Relaxed structures: NbNi6Ga

In NbNi6Ga, every Ni atom was replaced by Pd, Pt or Au. Each began in the structure of NbNi6Ga, and the atoms and the lattice relaxed within its symmetry.

NbNi6Ga (P4/mmm), relaxed in BEEF-vdW (VASP):
{"group": "P4/mmm", "cell": {"a": 3.653, "c": 7.231}, "sites": [["Ga", "1b", 0, 0, 0.5], ["Nb", "1a", 0, 0, 0], ["Ni", "1c", 0.5, 0.5, 0], ["Ni", "1d", 0.5, 0.5, 0.5], ["Ni", "4i", 0, 0.5, 0.2526]]}

NbNi6Ga (P4/mmm), relaxed in r2SCAN (our DFT code):
{"group": "P4/mmm", "cell": {"a": 3.601, "c": 7.108}, "sites": [["Ga", "1b", 0, 0, 0.5], ["Nb", "1a", 0, 0, 0], ["Ni", "1c", 0.5, 0.5, 0], ["Ni", "1d", 0.5, 0.5, 0.5], ["Ni", "4i", 0, 0.5, 0.2538]]}

NbPd6Ga (P4/mmm), relaxed in BEEF-vdW (VASP):
{"group": "P4/mmm", "cell": {"a": 3.973, "c": 7.935}, "sites": [["Ga", "1b", 0, 0, 0.5], ["Nb", "1a", 0, 0, 0], ["Pd", "1c", 0.5, 0.5, 0], ["Pd", "1d", 0.5, 0.5, 0.5], ["Pd", "4i", 0, 0.5, 0.2462]]}

NbPd6Ga (P4/mmm), relaxed in r2SCAN (our DFT code):
{"group": "P4/mmm", "cell": {"a": 3.917, "c": 7.803}, "sites": [["Ga", "1b", 0, 0, 0.5], ["Nb", "1a", 0, 0, 0], ["Pd", "1c", 0.5, 0.5, 0], ["Pd", "1d", 0.5, 0.5, 0.5], ["Pd", "4i", 0, 0.5, 0.2476]]}

NbPt6Ga (P4/mmm), relaxed in PBEsol (our DFT code):
{"group": "P4/mmm", "cell": {"a": 3.929, "c": 7.829}, "sites": [["Ga", "1b", 0, 0, 0.5], ["Nb", "1a", 0, 0, 0], ["Pt", "1c", 0.5, 0.5, 0], ["Pt", "1d", 0.5, 0.5, 0.5], ["Pt", "4i", 0, 0.5, 0.2467]]}

NbPt6Ga (P4/mmm), relaxed in BEEF-vdW (VASP):
{"group": "P4/mmm", "cell": {"a": 3.996, "c": 7.973}, "sites": [["Ga", "1b", 0, 0, 0.5], ["Nb", "1a", 0, 0, 0], ["Pt", "1c", 0.5, 0.5, 0], ["Pt", "1d", 0.5, 0.5, 0.5], ["Pt", "4i", 0, 0.5, 0.2451]]}

NbAu6Ga (P4/mmm), unstable to distortion according to a learned potential, relaxed in BEEF-vdW (VASP):
{"group": "P4/mmm", "cell": {"a": 4.424, "c": 7.549}, "sites": [["Au", "1c", 0.5, 0.5, 0], ["Au", "1d", 0.5, 0.5, 0.5], ["Au", "4i", 0, 0.5, 0.2481], ["Ga", "1b", 0, 0, 0.5], ["Nb", "1a", 0, 0, 0]]}

NbPd6Ga (P4/mmm), held on the lattice of NbNi6Ga, relaxed in PBEsol (our DFT code):
{"group": "P4/mmm", "cell": {"a": 3.588, "c": 7.101}, "sites": [["Ga", "1b", 0, 0, 0.5], ["Nb", "1a", 0, 0, 0], ["Pd", "1c", 0.5, 0.5, 0], ["Pd", "1d", 0.5, 0.5, 0.5], ["Pd", "4i", 0, 0.5, 0.2531]]}

NbPd6Ga (P4/mmm), held on the lattice of NbNi6Ga, relaxed in BEEF-vdW (VASP):
{"group": "P4/mmm", "cell": {"a": 3.653, "c": 7.231}, "sites": [["Ga", "1b", 0, 0, 0.5], ["Nb", "1a", 0, 0, 0], ["Pd", "1c", 0.5, 0.5, 0], ["Pd", "1d", 0.5, 0.5, 0.5], ["Pd", "4i", 0, 0.5, 0.2529]]}

NbPd6Ga (P4/mmm), held on the lattice of NbNi6Ga, relaxed in r2SCAN (our DFT code):
{"group": "P4/mmm", "cell": {"a": 3.601, "c": 7.108}, "sites": [["Ga", "1b", 0, 0, 0.5], ["Nb", "1a", 0, 0, 0], ["Pd", "1c", 0.5, 0.5, 0], ["Pd", "1d", 0.5, 0.5, 0.5], ["Pd", "4i", 0, 0.5, 0.2536]]}
